Relaxed structures: Ti2HfCN2

A uniaxial stress strained Ti2HfCN2 along [0001]. Positive strain is tensile. The atoms and the rest of the lattice relaxed, so that the only stress is the imposed one.

Ti2HfCN2 (P3m1), relaxed in PBE (VASP):
{"group": "P3m1", "cell": {"a": 3.109, "c": 15.129}, "sites": [["C", "1a", 0, 0, 0.0773], ["C", "1a", 0, 0, 0.5953], ["Hf", "1a", 0, 0, 0.3262], ["Hf", "1b", "1/3", "2/3", 0.5079], ["N", "1b", "1/3", "2/3", 0.2418], ["N", "1b", "1/3", "2/3", 0.7584], ["N", "1c", "2/3", "1/3", 0.4141], ["N", "1c", "2/3", "1/3", 0.9143], ["Ti", "1a", 0, 0, 0.836], ["Ti", "1b", "1/3", "2/3", 0.9978], ["Ti", "1c", "2/3", "1/3", 0.1556], ["Ti", "1c", "2/3", "1/3", 0.6752]]}

Ti2HfCN2 (P3m1), +1% uniaxial strain along [0001], relaxed in PBE (VASP):
{"group": "P3m1", "cell": {"a": 3.102, "c": 15.281}, "sites": [["C", "1a", 0, 0, 0.0773], ["C", "1a", 0, 0, 0.5953], ["Hf", "1a", 0, 0, 0.3263], ["Hf", "1b", "1/3", "2/3", 0.5079], ["N", "1b", "1/3", "2/3", 0.2418], ["N", "1b", "1/3", "2/3", 0.7584], ["N", "1c", "2/3", "1/3", 0.4142], ["N", "1c", "2/3", "1/3", 0.9144], ["Ti", "1a", 0, 0, 0.836], ["Ti", "1b", "1/3", "2/3", 0.9979], ["Ti", "1c", "2/3", "1/3", 0.1557], ["Ti", "1c", "2/3", "1/3", 0.6749]]}

Ti2HfCN2 (P3m1), +2% uniaxial strain along [0001], relaxed in PBE (VASP):
{"group": "P3m1", "cell": {"a": 3.095, "c": 15.432}, "sites": [["C", "1a", 0, 0, 0.0774], ["C", "1a", 0, 0, 0.5952], ["Hf", "1a", 0, 0, 0.3265], ["Hf", "1b", "1/3", "2/3", 0.5078], ["N", "1b", "1/3", "2/3", 0.2419], ["N", "1b", "1/3", "2/3", 0.7583], ["N", "1c", "2/3", "1/3", 0.4143], ["N", "1c", "2/3", "1/3", 0.9144], ["Ti", "1a", 0, 0, 0.8359], ["Ti", "1b", "1/3", "2/3", 0.998], ["Ti", "1c", "2/3", "1/3", 0.1558], ["Ti", "1c", "2/3", "1/3", 0.6746]]}

Ti2HfCN2 (P3m1), +3% uniaxial strain along [0001], relaxed in PBE (VASP):
{"group": "P3m1", "cell": {"a": 3.088, "c": 15.583}, "sites": [["C", "1a", 0, 0, 0.0775], ["C", "1a", 0, 0, 0.5952], ["Hf", "1a", 0, 0, 0.3267], ["Hf", "1b", "1/3", "2/3", 0.5077], ["N", "1b", "1/3", "2/3", 0.2419], ["N", "1b", "1/3", "2/3", 0.7582], ["N", "1c", "2/3", "1/3", 0.4144], ["N", "1c", "2/3", "1/3", 0.9144], ["Ti", "1a", 0, 0, 0.8359], ["Ti", "1b", "1/3", "2/3", 0.9981], ["Ti", "1c", "2/3", "1/3", 0.1558], ["Ti", "1c", "2/3", "1/3", 0.6743]]}

Ti2HfCN2 (P3m1), +3% uniaxial strain along [0001], other dimensions held, relaxed in PBE (VASP):
{"group": "P3m1", "cell": {"a": 3.109, "c": 15.583}, "sites": [["C", "1a", 0, 0, 0.0776], ["C", "1a", 0, 0, 0.5949], ["Hf", "1a", 0, 0, 0.3267], ["Hf", "1b", "1/3", "2/3", 0.5078], ["N", "1b", "1/3", "2/3", 0.2425], ["N", "1b", "1/3", "2/3", 0.7582], ["N", "1c", "2/3", "1/3", 0.4142], ["N", "1c", "2/3", "1/3", 0.9143], ["Ti", "1a", 0, 0, 0.8358], ["Ti", "1b", "1/3", "2/3", 0.9983], ["Ti", "1c", "2/3", "1/3", 0.1557], ["Ti", "1c", "2/3", "1/3", 0.6742]]}
